Relaxed structures: Se

Shear strain was applied to pure Se between [0001] and [11-20]. The strain is the decrease of the right angle between them, in hundredths of a radian. Only the atoms relaxed in the strained cells.

Se (P3121), +1.2% shear strain between [0001] and [11-20], relaxed in PBE+D3(BJ) (ABINIT):
3
Lattice="0.0118 2.0266 -3.5102 0.0118 2.0266 3.5102 5.1321 0.0317 0" pbc="T T T"
Se 0.025 3.046 -0.006
Se 3.421 0.53 0.876
Se 1.722 2.536 2.64

Se (P3121), +2.4% shear strain between [0001] and [11-20], relaxed in PBE+D3(BJ) (ABINIT):
3
Lattice="0.0236 2.0266 -3.5102 0.0236 2.0266 3.5102 5.1321 0.0633 0" pbc="T T T"
Se 0.05 3.046 -0.011
Se 3.42 0.555 0.879
Se 1.733 2.542 2.643

Se (P3121), +3.6% shear strain between [0001] and [11-20], relaxed in PBE+D3(BJ) (ABINIT):
3
Lattice="0.0355 2.0266 -3.5102 0.0355 2.0266 3.5102 5.1321 0.095 0" pbc="T T T"
Se 0.075 3.047 -0.016
Se 3.419 0.581 0.882
Se 1.745 2.548 2.645
